Computed properties of LaYGa2In2 (P-3m1)

LaYGa2In2 was modelled from LaYZn2In2 (P-3m1) by replacing Zn by Ga.

How was it computed?
PBEsol: plane-wave DFT (our DFT code), gave the structure
PET-OMAD-S: machine-learned potential, relaxed for itself

Computing times, on virtual CPUs of a shared Intel Xeon server
Method | k-points | One run
PBEsol (our DFT code) | 9×9×5 | 74 s on 1 CPU
TM (VASP) | 9×9×5 | not given
mBEEF (VASP) | 9×9×5 | not given
HSE06 (our DFT code) | 7×7×4 | 2.3 min on 4 CPUs
PET-OMAD-S | n/a | 2 s on 1 CPU
One run is the wall time to compute the 6-atom cell from scratch, at fixed geometry with those k-points, plus any analysis of its bands, orbitals and charges, which differs between methods.

The plasma energy is the unscreened one, from the bands' slopes on the Fermi surface, which was sampled on a fine grid of its own, and not on the k-mesh. It is not the plasmon's energy, which is shifted by transitions between bands. Among metals that have been measured, Drude fits to optical data mostly come within 10% of such values for simple and noble metals. They are up to about 40% lower for transition metals and their compounds, and lower still for strongly correlated ones. The mean over directions is a root mean square. The product ρλ of resistivity and mean free path follows from the Fermi surface alone, which was sampled on a fine grid of its own, and not on the k-mesh. It assumes one mean free path λ for all electrons, and gives neither ρ nor λ by itself. The smaller it is, the less resistivity a thin film's or wire's surfaces add. As a guide to real films it is rough: among metals that have been measured, fits to resistivity against thickness match it for some, and are larger for most, at times tenfold. The mean over directions is a harmonic one.

Where are the atoms?
The crystal is trigonal (P-3m1). Its primitive cell in fractional coordinates:
a, b, c = 4.636, 4.636, 7.569 Å; α, β, γ = 90°, 90°, 120°
Ga 0.3333 0.6667 0.2371
Ga 0.6667 0.3333 0.7629
Y 0 0 0.5
In 0.3333 0.6667 0.7168
In 0.6667 0.3333 0.2832
La 0 0 0

What does the calculation predict?
Property | PBEsol | PET-OMAD-S
Formation energy (eV/atom) | −0.568 | −0.537
Volume per atom (Å³) | 23.48 | 23.99
Drude plasma energy (mean over directions), in eV | 4.14 | n/a
Resistivity times mean free path, ρλ (mean over directions), in 10⁻¹⁶ Ω m² | 17.0 | n/a

It has no band gap in PBEsol. It has none in HSE06 either. r2SCAN in our DFT code has no result, as it relaxes the crystal to another structure.

What is known of its stability?
At 0 K, PET-OMAD-S finds no imaginary vibration in a supercell of 48 atoms.